Relaxed structures: PtNi3

In PtNi3, the spins of the Ni atoms were started parallel, alternating in sign from one plane of Ni to the next, or absent. Indices refer to the conventional cell of the ordered crystal (R-3m). On the cubic axes of the simpler crystal in which Ni and Pt aren't told apart, (11-20) is of the type {110}. The atoms, the lattice and the sizes of the moments relaxed in each state.

PtNi3 (R-3m), spins ferromagnetic, relaxed in PBEsol (VASP):
{"group": "R-3m", "cell": {"a": 2.599, "c": 48.774}, "sites": [["Ni", "6c", 0, 0, 0.1864], ["Ni", "6c", 0, 0, 0.3139], ["Ni", "6c", 0, 0, 0.4411], ["Pt", "6c", 0, 0, 0.0636]]}

PtNi3 (started in R-3m), spins alternating (11-20) planes, relaxed in PBEsol (VASP):
{"group": "C2/m", "cell": {"a": 4.501, "b": 2.595, "c": 16.242, "beta": 95.31}, "sites": [["Ni", "4i", 0.0588, 0.5, 0.6763], ["Ni", "4i", 0.186, 0.5, 0.0583], ["Ni", "4i", 0.1861, 0, 0.559], ["Pt", "4i", 0.0636, 0, 0.191]]}

PtNi3 (R-3m), no spin, relaxed in PBEsol (VASP):
{"group": "R-3m", "cell": {"a": 2.599, "c": 48.436}, "sites": [["Ni", "6c", 0, 0, 0.1863], ["Ni", "6c", 0, 0, 0.3139], ["Ni", "6c", 0, 0, 0.4412], ["Pt", "6c", 0, 0, 0.0637]]}
